Crystal record: Ta2ZrTiN4 (Cmmm)

Ta2ZrTiN4 was built from Hf2ZrTiN4 (Cmmm; itself made from TiN by substitution) by replacing Hf by Ta.

How was it computed?
We optimised the atoms and lattice with plane-wave r2SCAN in VASP, keeping the symmetry. For comparison we relaxed it with PBEsol (VASP) and the machine-learned potential PET-MAD-S 1.6.

Computing times, on virtual CPUs of a shared Intel Xeon server
Method | k-points | One run
r2SCAN (VASP) | 7×7×11 | not given
r2SCAN (GPAW) | 7×7×11 | 7.2 min on 8 CPUs
PBEsol (VASP) | 7×7×11 | not given
r2SCAN-L (VASP) | 7×7×11 | not given
LAK (VASP) | 7×7×11 | not given
HSE06 (VASP) | 6×6×10 | not given
PET-MAD-S 1.6 | n/a | under 1 s on 1 CPU
PBEsol+DMFT (w2dynamics) | 14×8×8 | not given
One run is the wall time to compute the 8-atom cell from scratch, at fixed geometry with those k-points, plus any analysis of its bands, orbitals and charges, which differs between methods. HSE06 (VASP) takes its exact exchange from every second k-point along each axis. DMFT's k-points and times are for primitive cells, which can have fewer atoms, and one run covers its bands and all the iterations of its loop.

The density of states is a broadened average over interpolated bands, and can be 20% or more from the value at the Fermi level itself. A review of the runs doubts the density of states from r2SCAN (VASP), PBEsol (VASP), r2SCAN-L (VASP), LAK (VASP) and HSE06 (VASP), as the k-mesh, or the interpolation on it, may be too coarse.

Where are the atoms?
data_Ta2ZrTiN4
_symmetry_space_group_name_H-M 'Cmmm'
_symmetry_Int_Tables_number 65
_cell_length_a 6.234
_cell_length_b 8.809
_cell_length_c 3.115
_cell_angle_alpha 90
_cell_angle_beta 90
_cell_angle_gamma 90
loop_
_atom_site_label
_atom_site_fract_x
_atom_site_fract_y
_atom_site_fract_z
N1 0.2362 0 0
N2 0 0.2423 0.5
Ti1 0 0 0.5
Zr1 0 0.5 0.5
Ta1 0.25 0.25 0

What does the calculation predict?
Property | r2SCAN | PBEsol | PET-MAD-S 1.6
Formation energy (eV/atom) | −1.492 | −1.532 | −1.474
Volume per atom (Å³) | 10.69 | 10.48 | 10.68
Bulk modulus (GPa) | n/a | 320 | 253
Density of states at E_F (states/eV per atom) | 0.38 | 0.38 | n/a
Shear modulus (GPa) | n/a | 164 | 109
Debye temperature from elasticity (K) | n/a | 585 | 480
Highest phonon at Γ (cm⁻¹) | n/a | 579 | 542

It has no band gap in r2SCAN, and the states at the Fermi level are mainly Ta d and Ti d. It has none in HSE06 either. Dynamical mean-field theory (PBEsol+DMFT in w2dynamics; U = 4.6 eV and J = 0.57 eV on Ti d; a static U of 6 eV on N p) describes the paramagnet at 600 K. Such results depend on U and J, and some true Mott insulators stay metals. The paramagnet is a Fermi liquid. It has a mass enhancement of 1.1 and no large unscreened d moment.

What is known of its stability?
At 0 K, PBEsol finds no imaginary vibration at the zone centre, though PET-MAD-S 1.6 finds it unstable, with imaginary vibration at the zone centre (down to 182i cm⁻¹).